Relaxed structures: Mg2Ge

In Mg2Ge, one Mg atom in 32 was replaced by Y or Lu. All runs used one cell of 48 atoms, in which the atoms and the lattice relaxed.

Mg2Ge (Fm-3m), relaxed in optPBE-vdW (VASP):
{"group": "Fm-3m", "cell": {"a": 6.409}, "sites": [["Ge", "4a", 0, 0, 0], ["Mg", "8c", 0.25, 0.25, 0.25]]}

Mg2Ge (Fm-3m), relaxed in r2SCAN+D3(BJ)-ATM+SOC (our DFT code):
{"group": "Fm-3m", "cell": {"a": 6.337}, "sites": [["Ge", "4a", 0, 0, 0], ["Mg", "8c", 0.25, 0.25, 0.25]]}

Mg2Ge (Fm-3m), relaxed in AM05 (SIESTA):
{"group": "Fm-3m", "cell": {"a": 6.395}, "sites": [["Ge", "4a", 0, 0, 0], ["Mg", "8c", 0.25, 0.25, 0.25]]}

Y substituting for Mg in Mg2Ge (Fm-3m), 1 in 32, relaxed in r2SCAN (our DFT code):
{"group": "I-43m", "cell": {"a": 12.785}, "sites": [["Ge", "8c", 0.127, 0.127, 0.873], ["Ge", "24g", 0.1242, 0.3747, 0.6253], ["Mg", "6b", 0, 0, 0.5], ["Mg", "8c", 0.2498, 0.2498, 0.2498], ["Mg", "12d", 0, 0.25, 0.5], ["Mg", "12e", 0, 0, 0.2571], ["Mg", "24g", 0.0016, 0.2509, 0.2509], ["Y", "2a", 0, 0, 0]]}

Y substituting for Mg in Mg2Ge (Fm-3m), 1 in 32, relaxed in PBEsol (our DFT code):
{"group": "I-43m", "cell": {"a": 12.772}, "sites": [["Ge", "8c", 0.1264, 0.1264, 0.8736], ["Ge", "24g", 0.1241, 0.3746, 0.6254], ["Mg", "6b", 0, 0, 0.5], ["Mg", "8c", 0.2499, 0.2499, 0.7501], ["Mg", "12d", 0, 0.25, 0.5], ["Mg", "12e", 0, 0, 0.2563], ["Mg", "24g", 0.0019, 0.2509, 0.2509], ["Y", "2a", 0, 0, 0]]}

Y substituting for Mg in Mg2Ge (Fm-3m), 1 in 32, relaxed in optPBE-vdW (VASP):
{"group": "I-43m", "cell": {"a": 12.868}, "sites": [["Ge", "8c", 0.1269, 0.1269, 0.8731], ["Ge", "24g", 0.1242, 0.3747, 0.6253], ["Mg", "6b", 0, 0, 0.5], ["Mg", "8c", 0.2499, 0.2499, 0.2499], ["Mg", "12d", 0, 0.25, 0.5], ["Mg", "12e", 0, 0, 0.2565], ["Mg", "24g", 0.0018, 0.251, 0.251], ["Y", "2a", 0, 0, 0]]}

Y substituting for Mg in Mg2Ge (Fm-3m), 1 in 32, relaxed in r2SCAN+D3(BJ)-ATM+SOC (our DFT code):
{"group": "I-43m", "cell": {"a": 12.724}, "sites": [["Ge", "8c", 0.1271, 0.1271, 0.8729], ["Ge", "24g", 0.1241, 0.3747, 0.6253], ["Mg", "6b", 0, 0, 0.5], ["Mg", "8c", 0.2497, 0.2497, 0.2497], ["Mg", "12d", 0, 0.25, 0.5], ["Mg", "12e", 0, 0, 0.257], ["Mg", "24g", 0.0016, 0.2509, 0.2509], ["Y", "2a", 0, 0, 0]]}

Y substituting for Mg in Mg2Ge (Fm-3m), 1 in 32, relaxed in AM05 (SIESTA):
{"group": "I-43m", "cell": {"a": 12.825}, "sites": [["Ge", "8c", 0.1262, 0.1262, 0.8738], ["Ge", "24g", 0.1242, 0.3746, 0.6254], ["Mg", "6b", 0, 0, 0.5], ["Mg", "8c", 0.2498, 0.2498, 0.7502], ["Mg", "12d", 0, 0.25, 0.5], ["Mg", "12e", 0, 0, 0.256], ["Mg", "24g", 0.0018, 0.2507, 0.2507], ["Y", "2a", 0, 0, 0]]}

Lu substituting for Mg in Mg2Ge (Fm-3m), 1 in 32, relaxed in r2SCAN (our DFT code):
{"group": "I-43m", "cell": {"a": 12.765}, "sites": [["Ge", "8c", 0.1253, 0.1253, 0.8747], ["Ge", "24g", 0.1243, 0.3746, 0.6254], ["Lu", "2a", 0, 0, 0], ["Mg", "6b", 0, 0, 0.5], ["Mg", "8c", 0.2496, 0.2496, 0.7504], ["Mg", "12d", 0, 0.25, 0.5], ["Mg", "12e", 0, 0, 0.2557], ["Mg", "24g", 0.0019, 0.2508, 0.2508]]}

Lu substituting for Mg in Mg2Ge (Fm-3m), 1 in 32, relaxed in PBEsol (our DFT code):
{"group": "I-43m", "cell": {"a": 12.753}, "sites": [["Ge", "8c", 0.1249, 0.1249, 0.8751], ["Ge", "24g", 0.1242, 0.3745, 0.6255], ["Lu", "2a", 0, 0, 0], ["Mg", "6b", 0, 0, 0.5], ["Mg", "8c", 0.2493, 0.2493, 0.7507], ["Mg", "12d", 0, 0.25, 0.5], ["Mg", "12e", 0, 0, 0.2551], ["Mg", "24g", 0.0021, 0.2508, 0.2508]]}

Lu substituting for Mg in Mg2Ge (Fm-3m), 1 in 32, relaxed in optPBE-vdW (VASP):
{"group": "I-43m", "cell": {"a": 12.852}, "sites": [["Ge", "8c", 0.1255, 0.1255, 0.8745], ["Ge", "24g", 0.1243, 0.3746, 0.6254], ["Lu", "2a", 0, 0, 0], ["Mg", "6b", 0, 0, 0.5], ["Mg", "8c", 0.2496, 0.2496, 0.7504], ["Mg", "12d", 0, 0.25, 0.5], ["Mg", "12e", 0, 0, 0.2553], ["Mg", "24g", 0.0019, 0.2509, 0.2509]]}

Lu substituting for Mg in Mg2Ge (Fm-3m), 1 in 32, relaxed in r2SCAN+D3(BJ)-ATM+SOC (our DFT code):
{"group": "I-43m", "cell": {"a": 12.704}, "sites": [["Ge", "8c", 0.1254, 0.1254, 0.8746], ["Ge", "24g", 0.1243, 0.3746, 0.6254], ["Lu", "2a", 0, 0, 0], ["Mg", "6b", 0, 0, 0.5], ["Mg", "8c", 0.2496, 0.2496, 0.7504], ["Mg", "12d", 0, 0.25, 0.5], ["Mg", "12e", 0, 0, 0.2556], ["Mg", "24g", 0.0018, 0.2508, 0.2508]]}

Lu substituting for Mg in Mg2Ge (Fm-3m), 1 in 32, relaxed in AM05 (SIESTA):
{"group": "I-43m", "cell": {"a": 12.809}, "sites": [["Ge", "8c", 0.1247, 0.1247, 0.8753], ["Ge", "24g", 0.1243, 0.3746, 0.6254], ["Lu", "2a", 0, 0, 0], ["Mg", "6b", 0, 0, 0.5], ["Mg", "8c", 0.2492, 0.2492, 0.7508], ["Mg", "12d", 0, 0.25, 0.5], ["Mg", "12e", 0, 0, 0.2547], ["Mg", "24g", 0.002, 0.2506, 0.2506]]}
